Relaxed structures: InSb

Biaxial strain was applied to InSb in the (11-20) plane. Positive strain is tensile. The atoms and the rest of the lattice relaxed, so that the only stress is the imposed one.

InSb (P63mc), +1.2% biaxial strain in the (11-20) plane, relaxed in PBE (GPAW):
{"group": "Cmc2_1", "cell": {"a": 4.624, "b": 8.171, "c": 7.761}, "sites": [["In", "4a", 0, 0.3333, 0.9887], ["Sb", "4a", 0, 0.3357, 0.3613]]}

InSb (P63mc), +2.4% biaxial strain in the (11-20) plane, relaxed in PBE (GPAW):
{"group": "Cmc2_1", "cell": {"a": 4.593, "b": 8.268, "c": 7.854}, "sites": [["In", "4a", 0, 0.3331, 0.9892], ["Sb", "4a", 0, 0.3377, 0.3608]]}

InSb (P63mc), +3.6% biaxial strain in the (11-20) plane, relaxed in PBE (GPAW):
{"group": "Cmc2_1", "cell": {"a": 4.565, "b": 8.365, "c": 7.946}, "sites": [["In", "4a", 0, 0.3331, 0.9897], ["Sb", "4a", 0, 0.3393, 0.3603]]}

InSb (P63mc), +3.6% biaxial strain in the (11-20) plane, other dimensions held, relaxed in PBE (GPAW):
{"group": "Cmc2_1", "cell": {"a": 4.662, "b": 8.365, "c": 7.946}, "sites": [["In", "4a", 0, 0.3331, 0.9889], ["Sb", "4a", 0, 0.3371, 0.3611]]}
